Relaxed structures: Mg2CdHgTe4

One point defect at a time was put into Mg2CdHgTe4: Mg vacancy (site 2 of 2); Mg interstitial; Te interstitial. The perfect cell has 32 atoms. Its lattice was held, and the atoms relaxed.

A neutral Mg vacancy (site 2 of 2) in Mg2CdHgTe4 (I-4), 32-atom cell, relaxed in r2SCAN:
{"group": "I-4", "cell": {"a": 9.199, "c": 26.129}, "sites": [["Cd", "4e", 0, 0, 0.2505], ["Cd", "4f", 0, 0.5, 0.5011], ["Hg", "8g", 0.2354, 0.2526, 0.8776], ["Mg", "2b", 0, 0, 0.5], ["Mg", "2c", 0, 0.5, 0.25], ["Mg", "2d", 0, 0.5, 0.75], ["Mg", "8g", 0.2449, 0.7532, 0.8771], ["Te", "8g", 0.0009, 0.252, 0.1874], ["Te", "8g", 0.0011, 0.7519, 0.4373], ["Te", "8g", 0.0033, 0.7665, 0.9429], ["Te", "8g", 0.005, 0.2536, 0.6867]]}

A neutral Mg vacancy (site 2 of 2) in Mg2CdHgTe4 (I-4), 32-atom cell, relaxed in PBEsol:
{"group": "I-4", "cell": {"a": 9.133, "c": 25.951}, "sites": [["Cd", "4e", 0, 0, 0.2516], ["Cd", "4f", 0, 0.5, 0.5017], ["Hg", "8g", 0.2339, 0.2513, 0.8781], ["Mg", "2b", 0, 0, 0.5], ["Mg", "2c", 0, 0.5, 0.25], ["Mg", "2d", 0, 0.5, 0.75], ["Mg", "8g", 0.2414, 0.754, 0.878], ["Te", "8g", 0.0002, 0.25, 0.4372], ["Te", "8g", 0.0002, 0.7504, 0.1874], ["Te", "8g", 0.0008, 0.7715, 0.9455], ["Te", "8g", 0.0035, 0.2534, 0.6857]]}

A neutral Mg interstitial in Mg2CdHgTe4 (I-4), 32-atom cell, relaxed in r2SCAN:
33
Lattice="6.505 6.505 0 -6.505 6.505 0 0 6.505 13.0644" pbc="T T T"
Hg 0.043 6.468 0.022
Mg -3.195 9.7 0.046
Mg 3.299 9.711 0.026
Te 1.68 4.795 1.621
Te 4.831 7.998 1.614
Te 1.746 11.35 1.642
Te -1.596 8.106 1.687
Cd -0.056 3.073 3.238
Mg 3.318 6.426 3.35
Mg -3.198 6.461 3.281
Cd 0.101 9.744 3.275
Te -1.643 4.862 4.935
Hg 1.651 4.797 4.953
Te -4.803 7.977 4.96
Te 1.691 8.145 4.955
Te -1.461 11.35 4.983
Mg 0.063 6.471 6.615
Mg -3.18 9.722 6.6
Hg 3.247 9.787 6.644
Mg 0.072 12.97 6.615
Te -1.554 8.103 8.201
Te -1.548 14.606 8.209
Te -4.842 11.319 8.326
Te 1.615 11.377 8.302
Mg 0.034 9.696 9.857
Cd -3.174 12.988 9.874
Cd 3.319 12.996 9.872
Mg 0.025 16.206 9.864
Te 1.688 8.14 11.468
Te -1.579 11.289 11.476
Te 4.906 11.287 11.468
Te 1.672 14.643 11.475
Hg -6.422 12.929 13.046

A neutral Mg interstitial in Mg2CdHgTe4 (I-4), 32-atom cell, relaxed in PBEsol:
33
Lattice="6.458 6.458 0 -6.458 6.458 0 0 6.458 12.9757" pbc="T T T"
Mg -3.182 3.191 0.015
Hg 0.048 6.421 0.03
Mg -3.171 9.632 0.057
Te 1.649 4.76 1.627
Te 4.811 7.944 1.588
Te 1.722 11.268 1.631
Te -1.561 8.049 1.679
Cd -0.062 3.053 3.216
Mg -3.169 6.416 3.258
Mg 3.302 6.387 3.319
Cd 0.109 9.673 3.255
Te -1.623 4.81 4.902
Hg 1.64 4.769 4.92
Te -4.78 7.937 4.915
Te 1.677 8.086 4.92
Te -1.454 11.254 4.939
Mg 0.058 6.424 6.577
Mg -3.158 9.644 6.559
Hg 3.225 9.709 6.588
Mg 0.066 12.876 6.568
Te -1.558 14.5 8.15
Te -1.554 8.035 8.161
Te 1.62 11.293 8.236
Te -4.8 11.239 8.27
Mg 0.039 9.628 9.792
Cd -3.156 12.896 9.806
Cd 3.288 12.895 9.809
Mg 0.016 16.087 9.798
Te 1.68 8.07 11.395
Te -1.562 11.232 11.394
Te 4.868 11.221 11.396
Te 1.657 14.522 11.396
Hg -6.373 12.837 12.958

A neutral Te interstitial in Mg2CdHgTe4 (I-4), 32-atom cell, relaxed in r2SCAN:
33
Lattice="6.505 6.505 0 -6.505 6.505 0 0 6.505 13.0644" pbc="T T T"
Mg -3.258 9.784 0.108
Hg -0.007 13.021 0.131
Te 1.992 11.496 1.421
Te 1.572 4.896 1.616
Te 4.711 8.145 1.573
Te -1.575 8.166 1.641
Cd 0.495 9.63 2.932
Cd -0.134 3.255 3.198
Mg 3.351 6.294 3.298
Mg -3.352 6.744 3.351
Te -0.568 11.974 4.266
Te -2.702 10.197 4.619
Te -1.691 5.03 4.82
Te 1.761 8.006 4.863
Te -5.085 8.247 5.034
Mg -0.059 6.586 6.433
Hg 3.305 9.805 6.435
Mg 0.064 13.043 6.732
Hg -3.335 9.903 7.282
Te 1.655 11.333 8.192
Te -1.669 14.635 8.181
Te -1.566 8.042 8.32
Te -5.184 11.571 8.384
Mg 0.085 9.723 9.806
Cd 3.238 12.917 9.921
Cd -3.335 13.123 9.892
Mg -0.13 16.222 9.881
Te -1.584 11.384 11.245
Te 1.601 14.673 11.387
Te 1.615 8.234 11.552
Te 4.87 11.328 11.556
Mg -3.143 9.76 12.835
Hg -0.065 12.987 13.019

A neutral Te interstitial in Mg2CdHgTe4 (I-4), 32-atom cell, relaxed in PBEsol:
33
Lattice="6.458 6.458 0 -6.458 6.458 0 0 6.458 12.9757" pbc="T T T"
Mg -3.23 9.715 0.125
Hg 0.013 12.917 0.132
Te 1.987 11.408 1.423
Te 1.553 4.863 1.63
Te -1.54 8.08 1.616
Te 4.706 8.068 1.592
Cd 0.512 9.533 2.897
Cd -0.138 3.249 3.191
Mg 3.368 6.216 3.297
Mg -3.343 6.725 3.352
Te -0.465 11.918 4.245
Te -2.563 10.051 4.493
Te -1.697 4.987 4.786
Te 1.759 7.936 4.826
Te -5.088 8.206 5.055
Mg -0.116 6.59 6.391
Hg 3.265 9.727 6.383
Mg 0.044 12.899 6.765
Hg -3.473 9.85 7.079
Te -1.671 14.551 8.137
Te -1.658 8.055 8.211
Te 1.687 11.224 8.176
Te -5.166 11.55 8.33
Mg 0.055 9.626 9.722
Cd -3.313 13.047 9.829
Mg -0.107 16.117 9.818
Cd 3.25 12.842 9.853
Te -1.581 11.312 11.155
Te 1.596 14.544 11.319
Te 1.591 8.17 11.487
Te 4.847 11.264 11.49
Mg -3.099 9.671 12.755
Hg -0.052 12.86 12.911
